Relaxed structures: C6H6N2O4S

In C6H6N2O4S, every S atom was replaced by Se or Te. Each began in the structure of C6H6N2O4S, and the atoms and the lattice relaxed within its symmetry.

C6H6N2O4S (Cc), relaxed in r2SCAN+D4 (our DFT code):
{"group": "Cc", "cell": {"a": 7.37, "b": 14.427, "c": 7.194, "beta": 94.2}, "sites": [["C", "4a", 0.033, 0.4018, 0.5245], ["C", "4a", 0.1643, 0.4451, 0.034], ["C", "4a", 0.1839, 0.4593, 0.5483], ["C", "4a", 0.3424, 0.0352, 0.4815], ["C", "4a", 0.3608, 0.0603, 0.9895], ["C", "4a", 0.4929, 0.0941, 0.5005], ["H", "4a", 0.0473, 0.3273, 0.5353], ["H", "4a", 0.0666, 0.234, 0.2475], ["H", "4a", 0.2414, 0.1038, 0.9718], ["H", "4a", 0.2826, 0.4006, 0.0447], ["H", "4a", 0.3179, 0.4298, 0.5763], ["H", "4a", 0.335, 0.2525, 0.7169], ["N", "4a", 0.1568, 0.0706, 0.4587], ["N", "4a", 0.4532, 0.2671, 0.6579], ["O", "4a", 0.0495, 0.0302, 0.349], ["O", "4a", 0.1181, 0.1372, 0.5542], ["O", "4a", 0.1625, 0.2575, 0.9153], ["O", "4a", 0.3308, 0.2361, 0.3335], ["S", "4a", 0.4834, 0.2163, 0.4632]]}

C6H6N2O4Se (Cc), relaxed in rVV10 (our DFT code):
{"group": "Cc", "cell": {"a": 7.52, "b": 14.699, "c": 7.292, "beta": 94.0}, "sites": [["C", "4a", 0.0461, 0.4066, 0.5273], ["C", "4a", 0.1606, 0.4387, 0.0363], ["C", "4a", 0.1889, 0.4672, 0.5524], ["C", "4a", 0.344, 0.0325, 0.4817], ["C", "4a", 0.3725, 0.0612, 0.9905], ["C", "4a", 0.4875, 0.0933, 0.5016], ["H", "4a", 0.0568, 0.221, 0.2512], ["H", "4a", 0.0686, 0.3335, 0.5367], ["H", "4a", 0.2603, 0.1081, 0.9716], ["H", "4a", 0.2725, 0.3914, 0.0478], ["H", "4a", 0.3234, 0.4414, 0.5829], ["H", "4a", 0.3297, 0.2679, 0.732], ["N", "4a", 0.1589, 0.0646, 0.4586], ["N", "4a", 0.4413, 0.2898, 0.6679], ["O", "4a", 0.049, 0.017, 0.3668], ["O", "4a", 0.1228, 0.1374, 0.5358], ["O", "4a", 0.1684, 0.244, 0.8987], ["O", "4a", 0.3027, 0.2512, 0.3059], ["Se", "4a", 0.4686, 0.2265, 0.4568]]}

C6H6N2O4Se (Cc), relaxed in r2SCAN+D3(BJ) (our DFT code):
{"group": "Cc", "cell": {"a": 7.497, "b": 14.636, "c": 7.261, "beta": 94.2}, "sites": [["C", "4a", 0.0463, 0.4077, 0.527], ["C", "4a", 0.1608, 0.4381, 0.0343], ["C", "4a", 0.1889, 0.4681, 0.551], ["C", "4a", 0.3452, 0.0334, 0.482], ["C", "4a", 0.373, 0.0601, 0.9908], ["C", "4a", 0.488, 0.0942, 0.5011], ["H", "4a", 0.0533, 0.2227, 0.2504], ["H", "4a", 0.0687, 0.3347, 0.5374], ["H", "4a", 0.2607, 0.1066, 0.973], ["H", "4a", 0.2722, 0.3909, 0.045], ["H", "4a", 0.3229, 0.4424, 0.5809], ["H", "4a", 0.3275, 0.264, 0.7295], ["N", "4a", 0.1611, 0.0656, 0.4594], ["N", "4a", 0.4384, 0.2856, 0.6665], ["O", "4a", 0.0524, 0.0191, 0.3671], ["O", "4a", 0.1263, 0.137, 0.538], ["O", "4a", 0.1641, 0.2446, 0.9022], ["O", "4a", 0.3044, 0.2485, 0.3091], ["Se", "4a", 0.4682, 0.2251, 0.458]]}

C6H6N2O4Se (Cc), relaxed in r2SCAN+D4 (our DFT code):
{"group": "Cc", "cell": {"a": 7.503, "b": 14.657, "c": 7.286, "beta": 94.26}, "sites": [["C", "4a", 0.0448, 0.4066, 0.5262], ["C", "4a", 0.1605, 0.4396, 0.0343], ["C", "4a", 0.1878, 0.4666, 0.55], ["C", "4a", 0.3449, 0.0326, 0.4823], ["C", "4a", 0.3719, 0.0608, 0.9905], ["C", "4a", 0.4882, 0.093, 0.5014], ["H", "4a", 0.0551, 0.223, 0.2495], ["H", "4a", 0.0667, 0.3337, 0.5361], ["H", "4a", 0.2593, 0.107, 0.9726], ["H", "4a", 0.2722, 0.3927, 0.0448], ["H", "4a", 0.3216, 0.4405, 0.5793], ["H", "4a", 0.3294, 0.2634, 0.7295], ["N", "4a", 0.1613, 0.0654, 0.4606], ["N", "4a", 0.4399, 0.2845, 0.666], ["O", "4a", 0.052, 0.0195, 0.368], ["O", "4a", 0.1273, 0.1364, 0.5399], ["O", "4a", 0.165, 0.2464, 0.9029], ["O", "4a", 0.3053, 0.2471, 0.3101], ["Se", "4a", 0.4692, 0.2238, 0.4586]]}

C6H6N2O4Se (Cc), held on the lattice of C6H6N2O4S, relaxed in HSE06+D3 (VASP):
{"group": "Cc", "cell": {"a": 7.35, "b": 14.437, "c": 7.267, "beta": 93.57}, "sites": [["C", "4a", 0.0417, 0.4024, 0.5269], ["C", "4a", 0.1612, 0.4423, 0.0395], ["C", "4a", 0.1873, 0.4626, 0.5548], ["C", "4a", 0.3407, 0.0307, 0.4802], ["C", "4a", 0.3669, 0.0638, 0.9888], ["C", "4a", 0.4871, 0.0915, 0.5022], ["H", "4a", 0.0619, 0.3283, 0.5358], ["H", "4a", 0.0669, 0.2236, 0.246], ["H", "4a", 0.2525, 0.1106, 0.9684], ["H", "4a", 0.2755, 0.3951, 0.0531], ["H", "4a", 0.3226, 0.4356, 0.5869], ["H", "4a", 0.3347, 0.2662, 0.7318], ["N", "4a", 0.1548, 0.0639, 0.456], ["N", "4a", 0.4487, 0.2843, 0.6649], ["O", "4a", 0.0464, 0.0178, 0.3603], ["O", "4a", 0.1175, 0.1352, 0.5367], ["O", "4a", 0.1739, 0.2496, 0.8993], ["O", "4a", 0.3087, 0.2485, 0.3118], ["Se", "4a", 0.4735, 0.2228, 0.459]]}

C6H6N2O4Se (Cc), held on the lattice of C6H6N2O4S, relaxed in rVV10 (our DFT code):
{"group": "Cc", "cell": {"a": 7.38, "b": 14.438, "c": 7.19, "beta": 94.01}, "sites": [["C", "4a", 0.0464, 0.4029, 0.5288], ["C", "4a", 0.1623, 0.4397, 0.0422], ["C", "4a", 0.191, 0.4646, 0.5587], ["C", "4a", 0.3407, 0.0308, 0.48], ["C", "4a", 0.3699, 0.0645, 0.9889], ["C", "4a", 0.4865, 0.0926, 0.503], ["H", "4a", 0.0639, 0.2195, 0.2502], ["H", "4a", 0.0689, 0.3284, 0.5376], ["H", "4a", 0.2561, 0.1122, 0.9672], ["H", "4a", 0.2761, 0.3915, 0.057], ["H", "4a", 0.3274, 0.4385, 0.5927], ["H", "4a", 0.3321, 0.2726, 0.7328], ["N", "4a", 0.1525, 0.0631, 0.4546], ["N", "4a", 0.4463, 0.2932, 0.6664], ["O", "4a", 0.0414, 0.0143, 0.3613], ["O", "4a", 0.1149, 0.1374, 0.5319], ["O", "4a", 0.1739, 0.245, 0.8936], ["O", "4a", 0.3022, 0.2539, 0.3011], ["Se", "4a", 0.4699, 0.2272, 0.4546]]}

C6H6N2O4Se (Cc), held on the lattice of C6H6N2O4S, relaxed in r2SCAN+D3(BJ) (our DFT code):
{"group": "Cc", "cell": {"a": 7.368, "b": 14.404, "c": 7.161, "beta": 94.16}, "sites": [["C", "4a", 0.0411, 0.4009, 0.5268], ["C", "4a", 0.1621, 0.4434, 0.0386], ["C", "4a", 0.1877, 0.4611, 0.5536], ["C", "4a", 0.3407, 0.0302, 0.4817], ["C", "4a", 0.3661, 0.0649, 0.9897], ["C", "4a", 0.4877, 0.0908, 0.5033], ["H", "4a", 0.0612, 0.3265, 0.5359], ["H", "4a", 0.0654, 0.2223, 0.2501], ["H", "4a", 0.2509, 0.1113, 0.97], ["H", "4a", 0.2768, 0.3963, 0.051], ["H", "4a", 0.3231, 0.4339, 0.5842], ["H", "4a", 0.3344, 0.2681, 0.7314], ["N", "4a", 0.155, 0.0644, 0.4579], ["N", "4a", 0.4483, 0.287, 0.6656], ["O", "4a", 0.0433, 0.0179, 0.364], ["O", "4a", 0.1214, 0.1375, 0.5368], ["O", "4a", 0.1743, 0.2497, 0.8991], ["O", "4a", 0.3091, 0.2491, 0.3054], ["Se", "4a", 0.4736, 0.2233, 0.4573]]}

C6H6N2O4Se (Cc), held on the lattice of C6H6N2O4S, relaxed in r2SCAN+D4 (our DFT code):
{"group": "Cc", "cell": {"a": 7.37, "b": 14.428, "c": 7.193, "beta": 94.19}, "sites": [["C", "4a", 0.0411, 0.4014, 0.5269], ["C", "4a", 0.1621, 0.4432, 0.0387], ["C", "4a", 0.1876, 0.4615, 0.554], ["C", "4a", 0.3409, 0.0304, 0.4816], ["C", "4a", 0.3663, 0.0645, 0.9895], ["C", "4a", 0.4878, 0.0909, 0.5031], ["H", "4a", 0.0611, 0.3271, 0.5361], ["H", "4a", 0.0651, 0.2226, 0.2493], ["H", "4a", 0.2511, 0.1108, 0.9696], ["H", "4a", 0.2767, 0.3961, 0.0512], ["H", "4a", 0.3229, 0.4343, 0.5848], ["H", "4a", 0.3343, 0.2677, 0.7306], ["N", "4a", 0.1553, 0.0646, 0.4578], ["N", "4a", 0.448, 0.2866, 0.6651], ["O", "4a", 0.0438, 0.0183, 0.3637], ["O", "4a", 0.1215, 0.1373, 0.5368], ["O", "4a", 0.1742, 0.2497, 0.8997], ["O", "4a", 0.309, 0.2488, 0.3064], ["Se", "4a", 0.4736, 0.2232, 0.4575]]}
